Relaxed structures: AgInTe2

In AgInTe2, one Ag atom in 8 was replaced by Sc, Y or Lu. All runs used one cell of 32 atoms, in which the atoms and the lattice relaxed.

AgInTe2 (I-42d), relaxed in vdW-DF2 (VASP):
{"group": "I-42d", "cell": {"a": 6.795, "c": 13.355}, "sites": [["Ag", "4a", 0, 0, 0], ["In", "4b", 0, 0, 0.5], ["Te", "8d", 0.2471, 0.75, 0.125]]}

AgInTe2 (I-42d), relaxed in r2SCAN+SOC (our DFT code):
{"group": "I-42d", "cell": {"a": 6.524, "c": 12.83}, "sites": [["Ag", "4a", 0, 0, 0], ["In", "4b", 0, 0, 0.5], ["Te", "8d", 0.2469, 0.75, 0.125]]}

Sc substituting for Ag in AgInTe2 (I-42d), 1 in 8, relaxed in r2SCAN (our DFT code):
{"group": "I-4", "cell": {"a": 9.26, "c": 25.974}, "sites": [["Ag", "2a", 0, 0, 0], ["Ag", "2b", 0, 0, 0.5], ["Ag", "2c", 0, 0.5, 0.25], ["Ag", "8g", 0.2389, 0.7529, 0.1251], ["In", "4e", 0, 0, 0.2522], ["In", "4f", 0, 0.5, 0.0019], ["In", "8g", 0.2433, 0.246, 0.1213], ["Sc", "2d", 0, 0.5, 0.75], ["Te", "8g", 0.0007, 0.7378, 0.6834], ["Te", "8g", 0.0043, 0.2533, 0.1876], ["Te", "8g", 0.0043, 0.2462, 0.4371], ["Te", "8g", 0.0056, 0.2487, 0.9397]]}

Sc substituting for Ag in AgInTe2 (I-42d), 1 in 8, relaxed in PBEsol (our DFT code):
{"group": "I-4", "cell": {"a": 9.14, "c": 25.784}, "sites": [["Ag", "2a", 0, 0, 0], ["Ag", "2b", 0, 0, 0.5], ["Ag", "2c", 0, 0.5, 0.25], ["Ag", "8g", 0.2399, 0.7527, 0.1254], ["In", "4e", 0, 0, 0.2521], ["In", "4f", 0, 0.5, 0.0017], ["In", "8g", 0.2425, 0.2465, 0.121], ["Sc", "2d", 0, 0.5, 0.75], ["Te", "8g", 0.0013, 0.2557, 0.1878], ["Te", "8g", 0.0026, 0.7378, 0.6831], ["Te", "8g", 0.0079, 0.2437, 0.4371], ["Te", "8g", 0.0089, 0.2459, 0.9395]]}

Sc substituting for Ag in AgInTe2 (I-42d), 1 in 8, relaxed in vdW-DF2 (VASP):
{"group": "I-4", "cell": {"a": 9.627, "c": 27.159}, "sites": [["Ag", "2a", 0, 0, 0], ["Ag", "2b", 0, 0, 0.5], ["Ag", "2c", 0, 0.5, 0.25], ["Ag", "8g", 0.2417, 0.7528, 0.125], ["In", "4e", 0, 0, 0.2501], ["In", "4f", 0, 0.5, 0.0027], ["In", "8g", 0.2426, 0.2446, 0.1214], ["Sc", "2d", 0, 0.5, 0.75], ["Te", "8g", 0.0009, 0.2657, 0.6853], ["Te", "8g", 0.0022, 0.256, 0.1866], ["Te", "8g", 0.0031, 0.2443, 0.4367], ["Te", "8g", 0.0062, 0.2492, 0.9401]]}

Sc substituting for Ag in AgInTe2 (I-42d), 1 in 8, relaxed in HSE06 (our DFT code):
{"group": "I-4", "cell": {"a": 9.278, "c": 25.967}, "sites": [["Ag", "2a", 0, 0, 0], ["Ag", "2b", 0, 0, 0.5], ["Ag", "2c", 0, 0.5, 0.25], ["Ag", "8g", 0.2395, 0.752, 0.1245], ["In", "4e", 0, 0, 0.2527], ["In", "4f", 0, 0.5, 0.0019], ["In", "8g", 0.2426, 0.245, 0.1217], ["Sc", "2d", 0, 0.5, 0.75], ["Te", "8g", 0.0008, 0.2636, 0.6832], ["Te", "8g", 0.0009, 0.2475, 0.4371], ["Te", "8g", 0.0037, 0.25, 0.9398], ["Te", "8g", 0.0043, 0.252, 0.1873]]}

Y substituting for Ag in AgInTe2 (I-42d), 1 in 8, relaxed in r2SCAN (our DFT code):
{"group": "I-4", "cell": {"a": 9.292, "c": 26.164}, "sites": [["Ag", "2a", 0, 0, 0], ["Ag", "2b", 0, 0, 0.5], ["Ag", "2c", 0, 0.5, 0.25], ["Ag", "8g", 0.236, 0.7521, 0.124], ["In", "4e", 0, 0, 0.2505], ["In", "4f", 0, 0.5, 0.0001], ["In", "8g", 0.2398, 0.2496, 0.1196], ["Te", "8g", 0.0005, 0.2516, 0.68], ["Te", "8g", 0.0045, 0.2473, 0.9394], ["Te", "8g", 0.0046, 0.2561, 0.1869], ["Te", "8g", 0.0057, 0.248, 0.4388], ["Y", "2d", 0, 0.5, 0.75]]}

Y substituting for Ag in AgInTe2 (I-42d), 1 in 8, relaxed in PBEsol (our DFT code):
{"group": "I-4", "cell": {"a": 9.181, "c": 25.904}, "sites": [["Ag", "2a", 0, 0, 0], ["Ag", "2b", 0, 0, 0.5], ["Ag", "2c", 0, 0.5, 0.25], ["Ag", "8g", 0.2412, 0.7528, 0.1249], ["In", "4e", 0, 0, 0.2481], ["In", "4f", 0, 0.5, 0.0001], ["In", "8g", 0.2386, 0.2508, 0.1192], ["Te", "8g", 0.0002, 0.7534, 0.6812], ["Te", "8g", 0.0013, 0.7412, 0.187], ["Te", "8g", 0.0087, 0.2451, 0.9392], ["Te", "8g", 0.0113, 0.2454, 0.4388], ["Y", "2d", 0, 0.5, 0.75]]}

Y substituting for Ag in AgInTe2 (I-42d), 1 in 8, relaxed in vdW-DF2 (VASP):
{"group": "I-4", "cell": {"a": 9.665, "c": 27.32}, "sites": [["Ag", "2a", 0, 0, 0], ["Ag", "2b", 0, 0, 0.5], ["Ag", "2c", 0, 0.5, 0.25], ["Ag", "8g", 0.2406, 0.7523, 0.1246], ["In", "4e", 0, 0, 0.247], ["In", "4f", 0, 0.5, 0.001], ["In", "8g", 0.2399, 0.2488, 0.1196], ["Te", "8g", 0.0021, 0.2585, 0.1861], ["Te", "8g", 0.0028, 0.2513, 0.6831], ["Te", "8g", 0.0058, 0.2463, 0.4383], ["Te", "8g", 0.0059, 0.2483, 0.9395], ["Y", "2d", 0, 0.5, 0.75]]}

Y substituting for Ag in AgInTe2 (I-42d), 1 in 8, relaxed in HSE06 (our DFT code):
{"group": "I-4", "cell": {"a": 9.307, "c": 26.196}, "sites": [["Ag", "2a", 0, 0, 0], ["Ag", "2b", 0, 0, 0.5], ["Ag", "2c", 0, 0.5, 0.25], ["Ag", "8g", 0.2366, 0.7517, 0.1236], ["In", "4e", 0, 0, 0.251], ["In", "4f", 0, 0.5, 0.0003], ["In", "8g", 0.2393, 0.2484, 0.1198], ["Te", "8g", 0.0023, 0.254, 0.6796], ["Te", "8g", 0.0026, 0.2492, 0.4389], ["Te", "8g", 0.0028, 0.2487, 0.9397], ["Te", "8g", 0.0054, 0.2548, 0.1864], ["Y", "2d", 0, 0.5, 0.75]]}

Lu substituting for Ag in AgInTe2 (I-42d), 1 in 8, relaxed in r2SCAN (our DFT code):
{"group": "I-4", "cell": {"a": 9.284, "c": 26.108}, "sites": [["Ag", "2a", 0, 0, 0], ["Ag", "2b", 0, 0, 0.5], ["Ag", "2c", 0, 0.5, 0.25], ["Ag", "8g", 0.2375, 0.7526, 0.1244], ["In", "4e", 0, 0, 0.2506], ["In", "4f", 0, 0.5, 0.0012], ["In", "8g", 0.2406, 0.2475, 0.1201], ["Lu", "2d", 0, 0.5, 0.75], ["Te", "8g", 0.0005, 0.2566, 0.6814], ["Te", "8g", 0.0042, 0.2558, 0.1868], ["Te", "8g", 0.0049, 0.2468, 0.438], ["Te", "8g", 0.0053, 0.2481, 0.9398]]}

Lu substituting for Ag in AgInTe2 (I-42d), 1 in 8, relaxed in PBEsol (our DFT code):
{"group": "I-4", "cell": {"a": 9.17, "c": 25.88}, "sites": [["Ag", "2a", 0, 0, 0], ["Ag", "2b", 0, 0, 0.5], ["Ag", "2c", 0, 0.5, 0.25], ["Ag", "8g", 0.2428, 0.7532, 0.1252], ["In", "4e", 0, 0, 0.2479], ["In", "4f", 0, 0.5, 0.001], ["In", "8g", 0.2394, 0.2491, 0.1195], ["Lu", "2d", 0, 0.5, 0.75], ["Te", "8g", 0.0001, 0.7491, 0.6826], ["Te", "8g", 0.0016, 0.7412, 0.1869], ["Te", "8g", 0.0095, 0.2458, 0.9395], ["Te", "8g", 0.0107, 0.2443, 0.4382]]}

Lu substituting for Ag in AgInTe2 (I-42d), 1 in 8, relaxed in vdW-DF2 (VASP):
{"group": "I-4", "cell": {"a": 9.657, "c": 27.277}, "sites": [["Ag", "2a", 0, 0, 0], ["Ag", "2b", 0, 0, 0.5], ["Ag", "2c", 0, 0.5, 0.25], ["Ag", "8g", 0.2421, 0.7527, 0.1249], ["In", "4e", 0, 0, 0.2468], ["In", "4f", 0, 0.5, 0.0017], ["In", "8g", 0.2407, 0.2474, 0.1198], ["Lu", "2d", 0, 0.5, 0.75], ["Te", "8g", 0.0019, 0.2584, 0.186], ["Te", "8g", 0.0029, 0.2547, 0.6843], ["Te", "8g", 0.0054, 0.2454, 0.4378], ["Te", "8g", 0.0064, 0.2488, 0.9398]]}

Lu substituting for Ag in AgInTe2 (I-42d), 1 in 8, relaxed in r2SCAN+SOC (our DFT code):
{"group": "I-4", "cell": {"a": 9.285, "c": 26.116}, "sites": [["Ag", "2a", 0, 0, 0], ["Ag", "2b", 0, 0, 0.5], ["Ag", "2c", 0, 0.5, 0.25], ["Ag", "8g", 0.2379, 0.7526, 0.1244], ["In", "4e", 0, 0, 0.2504], ["In", "4f", 0, 0.5, 0.0012], ["In", "8g", 0.2407, 0.2475, 0.1201], ["Lu", "2d", 0, 0.5, 0.75], ["Te", "8g", 0.0004, 0.2566, 0.6815], ["Te", "8g", 0.0038, 0.2559, 0.1868], ["Te", "8g", 0.005, 0.2466, 0.438], ["Te", "8g", 0.0054, 0.248, 0.9398]]}

Lu substituting for Ag in AgInTe2 (I-42d), 1 in 8, relaxed in HSE06 (our DFT code):
{"group": "I-4", "cell": {"a": 9.305, "c": 26.142}, "sites": [["Ag", "2a", 0, 0, 0], ["Ag", "2b", 0, 0, 0.5], ["Ag", "2c", 0, 0.5, 0.25], ["Ag", "8g", 0.2386, 0.7519, 0.1237], ["In", "4e", 0, 0, 0.2506], ["In", "4f", 0, 0.5, 0.0011], ["In", "8g", 0.2399, 0.2468, 0.1202], ["Lu", "2d", 0, 0.5, 0.75], ["Te", "8g", 0.0018, 0.2483, 0.4383], ["Te", "8g", 0.0026, 0.2569, 0.6809], ["Te", "8g", 0.0034, 0.2494, 0.94], ["Te", "8g", 0.0045, 0.255, 0.1862]]}
